Sn7Ge4Pb (P3m1)

This crystal was derived from Sn7Ge4Si (P3m1; itself made from Sn by substitution) by replacing Si by Pb.

Method
Structure relaxed by r2SCAN in the program VASP. Also run on that structure: optB88-vdW (VASP). Relaxed separately: the machine-learned potential PET-OMat-S.

Computing times, on virtual CPUs of a shared AMD EPYC server
Method | k-points | One run
r2SCAN (VASP) | 8×8×2 | not given
r2SCAN (GPAW) | 8×8×2 | 16 min on 8 CPUs
optB88-vdW (VASP) | 8×8×2 | not given
OFR2 (VASP) | 8×8×2 | not given
MS2 (VASP) | 8×8×2 | not given
HSE06 (VASP) | 8×8×2 | not given
PET-OMat-S | n/a | under 1 s on 1 CPU
One run is the wall time to compute the 12-atom cell from scratch, at fixed geometry with those k-points, plus any analysis of its bands, orbitals and charges, which differs between methods. HSE06 (VASP) takes its exact exchange from every second k-point along each axis.

The density of states is a broadened average over interpolated bands, and can be 20% or more from the value at the Fermi level itself.

Properties
Property | Method and value
Formation energy (eV/atom) | r2SCAN gives 0.073, PET-OMat-S gives 0.075
Volume per atom (Å³) | r2SCAN gives 31.50, PET-OMat-S gives 32.83
Bulk modulus (GPa) | PET-OMat-S gives 38
Density of states within 0.4 eV of E_F (states/eV per atom) | r2SCAN gives 0.09, optB88-vdW gives 0.13

It has no band gap in r2SCAN.

Stability
At 0 K, PET-OMat-S finds no imaginary vibration in a supercell of 48 atoms. In r2SCAN it is unstable against its elements.

Structure
The crystal is trigonal (P3m1). Its primitive cell in extended XYZ format, in Å:
12
Lattice="4.4656 0 0 -2.2328 3.8673 0 0 0 21.8861" pbc="T T T"
Pb 2.233 1.289 10.073
Ge 0 2.578 9.15
Ge 0 0 13.827
Ge 0 2.578 17.316
Ge 2.233 1.289 20.803
Sn 2.233 1.289 1.569
Sn 0 0 2.622
Sn 0 0 5.443
Sn 0 2.578 6.505
Sn 2.233 1.289 13.003
Sn 0 0 16.495
Sn 0 2.578 19.98